Computed properties of Ru3Co4Ni (Amm2)

This crystal was derived from Fe3Co5 (Amm2; itself made from Co by substitution) by replacing 20% of the Co by Ni in an ordered pattern, then replacing Fe by Ru.

VASP relaxed the cell in PBEsol, with PBE PAW potentials (Co, Ni, Ru_pv), a 500 eV cutoff, Gaussian smearing of 0.1 eV. That geometry also served for rSCAN (VASP). A copy was also relaxed with the machine-learned potential SevenNet-l3i5.

Computing times, on virtual CPUs of a shared server
Method | k-points | One run
PBEsol (VASP) | 9×8×8 | 3.3 min on 8 CPUs
rSCAN (VASP) | 9×8×8 | 9.7 min on 8 CPUs
SevenNet-l3i5 | n/a | under 1 s on 1 CPU
One run is the wall time to compute the 8-atom cell from scratch, at fixed geometry with those k-points, plus any analysis of its bands, orbitals and charges, which differs between methods.

The density of states is a broadened average over interpolated bands, and can be 20% or more from the value at the Fermi level itself. The spins were started parallel, and another order may lie lower.

data_Ru3Co4Ni
_symmetry_space_group_name_H-M 'Amm2'
_symmetry_Int_Tables_number 38
_cell_length_a 4.065
_cell_length_b 5.124
_cell_length_c 8.855
_cell_angle_alpha 90
_cell_angle_beta 90
_cell_angle_gamma 90
loop_
_atom_site_label
_atom_site_fract_x
_atom_site_fract_y
_atom_site_fract_z
Ru1 0.5 0.2572 0.0811
Ru2 0 0 0.1702
Ni1 0.5 0 0.8344
Co1 0 0.2506 0.4122
Co2 0 0 0.672
Co3 0.5 0 0.3368

Property | PBEsol | SevenNet-l3i5 | rSCAN
Formation energy (eV/atom) | 0.112 | 0.122 | n/a
Spin moment per atom (μB) | 0.69 | n/a | 0.93
Volume per atom (Å³) | 11.53 | 11.92 | n/a
Bulk modulus (GPa) | n/a | 224 | n/a
Density of states at E_F (states/eV per atom) | 1.19 | n/a | 0.86

It has no band gap in PBEsol, and the states at the Fermi level are mainly Co d and Ru d.

At 0 K, SevenNet-l3i5 finds no imaginary vibration in a supercell of 64 atoms. In PBEsol it is unstable against its elements.